Relaxed structures: NiAgCu2

In NiAgCu2, every Ni atom was replaced by Co, Ru, Ir or Pt. Each began in the structure of NiAgCu2, and the atoms and the lattice relaxed within its symmetry.

NiAgCu2 (P2/m), relaxed in PBEsol (GPAW):
{"group": "P2/m", "cell": {"a": 4.455, "b": 2.649, "c": 4.473, "beta": 108.71}, "sites": [["Ag", "1e", 0.5, 0.5, 0], ["Cu", "1a", 0, 0, 0], ["Cu", "1f", 0, 0.5, 0.5], ["Ni", "1g", 0.5, 0, 0.5]]}

NiAgCu2 (P2/m), relaxed in vdW-DF3-opt1 (Quantum ESPRESSO):
{"group": "P2/m", "cell": {"a": 4.452, "b": 2.658, "c": 4.475, "beta": 108.66}, "sites": [["Ag", "1e", 0.5, 0.5, 0], ["Cu", "1a", 0, 0, 0], ["Cu", "1f", 0, 0.5, 0.5], ["Ni", "1g", 0.5, 0, 0.5]]}

NiAgCu2 (P2/m), relaxed in optB86b-vdW (VASP):
{"group": "P2/m", "cell": {"a": 4.483, "b": 2.676, "c": 4.505, "beta": 108.64}, "sites": [["Ag", "1e", 0.5, 0.5, 0], ["Cu", "1a", 0, 0, 0], ["Cu", "1f", 0, 0.5, 0.5], ["Ni", "1g", 0.5, 0, 0.5]]}

CoAgCu2 (P2/m), spin-polarized, relaxed in PBEsol (GPAW):
{"group": "P2/m", "cell": {"a": 4.54, "b": 2.574, "c": 4.582, "beta": 109.92}, "sites": [["Ag", "1e", 0.5, 0.5, 0], ["Co", "1g", 0.5, 0, 0.5], ["Cu", "1a", 0, 0, 0], ["Cu", "1f", 0, 0.5, 0.5]]}

CoAgCu2 (P2/m), spin-polarized, relaxed in optB86b-vdW (VASP):
{"group": "P2/m", "cell": {"a": 4.572, "b": 2.59, "c": 4.616, "beta": 109.9}, "sites": [["Ag", "1e", 0.5, 0.5, 0], ["Co", "1g", 0.5, 0, 0.5], ["Cu", "1a", 0, 0, 0], ["Cu", "1f", 0, 0.5, 0.5]]}

CoAgCu2 (P2/m), spin-polarized, relaxed in LDA (SIESTA):
{"group": "P2/m", "cell": {"a": 4.474, "b": 2.551, "c": 4.503, "beta": 109.69}, "sites": [["Ag", "1e", 0.5, 0.5, 0], ["Co", "1g", 0.5, 0, 0.5], ["Cu", "1a", 0, 0, 0], ["Cu", "1f", 0, 0.5, 0.5]]}

RuAgCu2 (P2/m), relaxed in optB86b-vdW (VASP):
{"group": "P2/m", "cell": {"a": 4.706, "b": 2.553, "c": 4.917, "beta": 112.34}, "sites": [["Ag", "1e", 0.5, 0.5, 0], ["Cu", "1a", 0, 0, 0], ["Cu", "1f", 0, 0.5, 0.5], ["Ru", "1g", 0.5, 0, 0.5]]}

RuAgCu2 (P2/m), relaxed in LDA (SIESTA):
{"group": "P2/m", "cell": {"a": 4.622, "b": 2.523, "c": 4.811, "beta": 112.29}, "sites": [["Ag", "1e", 0.5, 0.5, 0], ["Cu", "1a", 0, 0, 0], ["Cu", "1f", 0, 0.5, 0.5], ["Ru", "1g", 0.5, 0, 0.5]]}

IrAgCu2 (P2/m), relaxed in PBEsol (GPAW):
{"group": "P2/m", "cell": {"a": 4.573, "b": 2.644, "c": 4.791, "beta": 111.04}, "sites": [["Ag", "1e", 0.5, 0.5, 0], ["Cu", "1a", 0, 0, 0], ["Cu", "1f", 0, 0.5, 0.5], ["Ir", "1g", 0.5, 0, 0.5]]}

IrAgCu2 (P2/m), relaxed in optB86b-vdW (VASP):
{"group": "P2/m", "cell": {"a": 4.608, "b": 2.662, "c": 4.846, "beta": 111.31}, "sites": [["Ag", "1e", 0.5, 0.5, 0], ["Cu", "1a", 0, 0, 0], ["Cu", "1f", 0, 0.5, 0.5], ["Ir", "1g", 0.5, 0, 0.5]]}

IrAgCu2 (P2/m), relaxed in LDA (SIESTA):
{"group": "P2/m", "cell": {"a": 4.53, "b": 2.622, "c": 4.752, "beta": 111.26}, "sites": [["Ag", "1e", 0.5, 0.5, 0], ["Cu", "1a", 0, 0, 0], ["Cu", "1f", 0, 0.5, 0.5], ["Ir", "1g", 0.5, 0, 0.5]]}

PtAgCu2 (P2/m), relaxed in vdW-DF3-opt1 (Quantum ESPRESSO):
{"group": "P2/m", "cell": {"a": 4.492, "b": 2.774, "c": 4.755, "beta": 110.31}, "sites": [["Ag", "1e", 0.5, 0.5, 0], ["Cu", "1a", 0, 0, 0], ["Cu", "1f", 0, 0.5, 0.5], ["Pt", "1g", 0.5, 0, 0.5]]}

PtAgCu2 (P2/m), relaxed in optB86b-vdW (VASP):
{"group": "P2/m", "cell": {"a": 4.527, "b": 2.788, "c": 4.778, "beta": 110.27}, "sites": [["Ag", "1e", 0.5, 0.5, 0], ["Cu", "1a", 0, 0, 0], ["Cu", "1f", 0, 0.5, 0.5], ["Pt", "1g", 0.5, 0, 0.5]]}

PtAgCu2 (P2/m), relaxed in LDA (SIESTA):
{"group": "P2/m", "cell": {"a": 4.45, "b": 2.732, "c": 4.682, "beta": 110.06}, "sites": [["Ag", "1e", 0.5, 0.5, 0], ["Cu", "1a", 0, 0, 0], ["Cu", "1f", 0, 0.5, 0.5], ["Pt", "1g", 0.5, 0, 0.5]]}

RuAgCu2 (P2/m), held on the lattice of NiAgCu2, relaxed in PBEsol (GPAW):
{"group": "P2/m", "cell": {"a": 4.455, "b": 2.649, "c": 4.473, "beta": 108.71}, "sites": [["Ag", "1e", 0.5, 0.5, 0], ["Cu", "1a", 0, 0, 0], ["Cu", "1f", 0, 0.5, 0.5], ["Ru", "1g", 0.5, 0, 0.5]]}

RuAgCu2 (P2/m), held on the lattice of NiAgCu2, relaxed in optB86b-vdW (VASP):
{"group": "P2/m", "cell": {"a": 4.484, "b": 2.676, "c": 4.505, "beta": 108.65}, "sites": [["Ag", "1e", 0.5, 0.5, 0], ["Cu", "1a", 0, 0, 0], ["Cu", "1f", 0, 0.5, 0.5], ["Ru", "1g", 0.5, 0, 0.5]]}

RuAgCu2 (P2/m), held on the lattice of NiAgCu2, relaxed in LDA (SIESTA):
{"group": "P2/m", "cell": {"a": 4.39, "b": 2.624, "c": 4.403, "beta": 108.27}, "sites": [["Ag", "1e", 0.5, 0.5, 0], ["Cu", "1a", 0, 0, 0], ["Cu", "1f", 0, 0.5, 0.5], ["Ru", "1g", 0.5, 0, 0.5]]}
